Relaxed structures: LuTaO4

In LuTaO4, a fraction x of the Lu atoms was replaced by La. Every composition used one cell of 12 atoms with 2 of these sites, and the atoms and the lattice relaxed.

LuTaO4 (P2/c), relaxed in BLYP (SIESTA) (doubtful: it relaxed to a cell whose proportions differ from the given one's by over 8%):
{"group": "P2/c", "cell": {"a": 5.072, "b": 5.85, "c": 5.313, "beta": 93.24}, "sites": [["Lu", "2e", 0, 0.1986, 0.75], ["O", "4g", 0.243, 0.1137, 0.1043], ["O", "4g", 0.2856, 0.4052, 0.5442], ["Ta", "2f", 0.5, 0.32, 0.25]]}

LaLuTa2O8 (P2), relaxed in PBEsol (VASP):
{"group": "P2", "cell": {"a": 5.172, "b": 5.548, "c": 5.351, "beta": 96.73}, "sites": [["La", "1b", 0, 0.2323, 0.5], ["Lu", "1a", 0, 0.771, 0], ["O", "2e", 0.251, 0.0844, 0.869], ["O", "2e", 0.2512, 0.9023, 0.3442], ["O", "2e", 0.2679, 0.571, 0.7524], ["O", "2e", 0.2795, 0.44, 0.2463], ["Ta", "1c", 0.5, 0.3131, 0], ["Ta", "1d", 0.5, 0.6883, 0.5]]}

LaLuTa2O8 (P2), relaxed in BLYP (SIESTA):
{"group": "P2", "cell": {"a": 5.264, "b": 5.786, "c": 5.442, "beta": 95.58}, "sites": [["La", "1b", 0, 0.2309, 0.5], ["Lu", "1a", 0, 0.7805, 0], ["O", "2e", 0.251, 0.0968, 0.8716], ["O", "2e", 0.2528, 0.8895, 0.3445], ["O", "2e", 0.2664, 0.5799, 0.7625], ["O", "2e", 0.2946, 0.4284, 0.2626], ["Ta", "1c", 0.5, 0.3139, 0], ["Ta", "1d", 0.5, 0.6854, 0.5]]}

LaTaO4 (P2/c), relaxed in BLYP (SIESTA):
{"group": "P2/c", "cell": {"a": 5.398, "b": 5.844, "c": 5.579, "beta": 96.3}, "sites": [["La", "2e", 0, 0.2354, 0.75], ["O", "4g", 0.2609, 0.1036, 0.1135], ["O", "4g", 0.2793, 0.4368, 0.4927], ["Ta", "2f", 0.5, 0.3164, 0.25]]}
